InGaAl2As2Sb2 (Fmm2)

InGaAl2As2Sb2 was modelled from GaAlPSb (Pmm2; itself made from GaAlP2 by substitution) by replacing P by As, then replacing 50% of the Ga by In in an ordered pattern.

Method
PBEsol: plane-wave DFT (VASP), gave the structure
G0W0@PBE: many-body GW (VASP), at the PBEsol geometry
PET-OMAD-S: machine-learned potential, relaxed for itself

Computing times, on virtual CPUs of a shared server
Method | k-points | One run
PBEsol (VASP) | 5×5×5 | not given
r2SCAN+D3(BJ) (GPAW) | 5×5×5 | 4.9 min on 4 CPUs
HSE06 (VASP) | 3×3×3 | not given
G0W0@PBE (VASP) | 2×2×2 | not given
PET-OMAD-S | n/a | under 1 s on 1 CPU
One run is the wall time to compute the 8-atom cell from scratch, at fixed geometry with those k-points, plus any analysis of its bands, orbitals and charges, which differs between methods.

The G0W0@PBE gap is rough, as its k-mesh is coarse.

Structure
The crystal is orthorhombic (Fmm2). Its primitive cell in JSON:
{"lattice_angstrom": [[-4.245, 4.2627, 0.0], [4.245, 4.2627, 0.0], [0.0, -4.2627, -5.9881]], "species": ["Al", "Al", "As", "As", "In", "Ga", "Sb", "Sb"], "fractional": [[0.7594, 0.2594, 0.5187], [0.2594, 0.7594, 0.5187], [0.1326, 0.1326, 0.7408], [0.6081, 0.6081, 0.7408], [0.9916, 0.9916, 0.9832], [0.4904, 0.4904, 0.9809], [0.3914, 0.8671, 0.2585], [0.8671, 0.3914, 0.2585]]}

Properties
Property | PBEsol | G0W0@PBE | PET-OMAD-S
Band gap (eV) | 0.23 | 0.83 | n/a
Formation energy (eV/atom) | −0.191 | n/a | −0.197
Volume per atom (Å³) | 27.09 | n/a | 27.04
Bulk modulus (GPa) | 58 | n/a | 54
Shear modulus (GPa) | 31 | n/a | 28

Stability
At 0 K, PBEsol finds no imaginary vibration at the zone centre.